Zn2Cd3Sn3O8 (C2)

This crystal was built from Mg2Cd3Sn3O8 (C2; itself made from SnO by substitution) by replacing Mg by Zn.

Our DFT code relaxed the cell in r2SCAN, with our DFT code's soft PAW datasets, plane waves to 500 eV, Gaussian smearing of 0.02 eV. That geometry also served for the hybrid HSE06@PBE (GPAW). A copy was also relaxed with PBEsol (our DFT code).

Computing times, on virtual CPUs of a shared Intel Xeon (Granite Rapids) server
Method | k-points | One run
r2SCAN (our DFT code) | 5×5×3 | 2.4 min on 2 CPUs
r2SCAN (VASP) | 5×5×3 | not given
PBEsol (our DFT code) | 5×5×3 | 3 min on 1 CPU
r2SCAN (our DFT code, second run) | 5×5×3 | 1.8 min on 1 CPU
HSE06@PBE (GPAW) | 3×3×2 | not given
One run is the wall time to compute the 16-atom cell from scratch, at fixed geometry with those k-points, plus any analysis of its bands, orbitals and charges, which differs between methods.

A machine-learned potential finds that this structure, once disturbed, distorts and gains at least 25 meV per atom. The HSE06@PBE k-mesh misses a band edge, which was reached by a step of 0.40 eV along the r2SCAN bands.

The crystal is monoclinic, C2 (No. 5), with a = 7.095 Å, b = 8.491 Å, c = 7.963 Å, β = 90.1°. Its sites are O 4c (0.463, 0.232, 0.275), 4c (0.201, 0.828, 0.022), 4c (0.236, 0.414, 0.533), 4c (0.012, 0.185, 0.248); Zn 4c (0.244, 0.307, 0.741); Cd 2a (0, 0.054, 0), 2b (0, 0.053, 1/2), 2b (0, 0.589, 1/2); Sn 4c (0.218, 0.364, 0.249), 2a (0, 0.644, 0).

At 0 K, the machine-learned potential SevenNet-0+D3(BJ) finds a vibration that is very soft or unstable.

Band gap (eV): r2SCAN gives 0.97, HSE06@PBE gives 1.35, PBEsol gives 0.75
Formation energy (eV/atom): r2SCAN gives −1.235, PBEsol gives −1.138
Volume per atom (Å³): r2SCAN gives 14.99, PBEsol gives 14.85
Harmonic-mean electron mass (m_e): r2SCAN gives 0.910, PBEsol gives 0.908
Harmonic-mean hole mass (m_e): r2SCAN gives 0.88, PBEsol gives 0.75

In r2SCAN the gap is indirect; the valence edge is mainly Sn s and O p.